Orthorhombic Co2Ni2GeSi3 from first principles

The starting structure is that of NiSi (Pmmn), with 1/4 of the Si replaced by Ge and 1/2 of the Ni replaced by Co in one ordered arrangement.

The geometry is from PBEsol (our DFT code, 420 eV cutoff) under symmetry constraints. Single-point runs followed with the hybrid HSE06 (our DFT code). Values from the machine-learned potential PET-OMat-S follow a separate relaxation.

Computing times, on virtual CPUs of a shared AMD EPYC server
Method | k-points | One run
PBEsol (our DFT code) | 10×10×10 | 1.7 min on 2 CPUs
r2SCAN (VASP) | 10×10×10 | not given
HSE06 (our DFT code) | 10×10×10 | 2.2 min on 16 CPUs
HISS (our DFT code) | 10×10×10 | 4.4 min on 16 CPUs
PET-OMat-S | n/a | under 1 s on 1 CPU
One run is the wall time to compute the 8-atom cell from scratch, at fixed geometry with those k-points, plus any analysis of its bands, orbitals and charges, which differs between methods.

HSE06 tends to make a metal's bands too wide and its moments too large, so a GGA is often nearer to measurement. Bulk Co2Ni2GeSi3 was computed with parallel spins. At its relaxed geometry under PBEsol, one antiparallel start ends within 15 meV per magnetic atom, so the true order is left open.

The crystal is orthorhombic (Fmm2). Its primitive cell in JSON:
{"lattice_angstrom": [[0.0, 3.3209, 4.7247], [2.9203, 0.0, 4.7247], [2.9203, 3.3209, 0.0]], "species": ["Si", "Si", "Si", "Co", "Co", "Ni", "Ni", "Ge"], "fractional": [[0.4185, 0.4185, 0.0815], [0.9185, 0.9185, 0.5815], [0.0808, 0.0808, 0.9192], [0.1701, 0.1701, 0.3299], [0.6701, 0.6701, 0.8299], [0.8347, 0.8347, 0.1653], [0.3269, 0.3269, 0.6731], [0.5803, 0.5803, 0.4197]]}

At 0 K, PBEsol finds no imaginary vibration at the zone centre, though PET-OMat-S finds it unstable, with imaginary vibration at the zone centre (down to 40i cm⁻¹).

Formation energy (eV/atom): PBEsol gives −0.452, PET-OMat-S gives −0.354
Spin moment per atom (μB): PBEsol gives 0.08, HSE06 gives 0.15
Volume per atom (Å³): PBEsol gives 11.45, PET-OMat-S gives 11.86
Bulk modulus (GPa): PBEsol gives 194

It has no band gap in PBEsol. It has none in HSE06 or HISS either.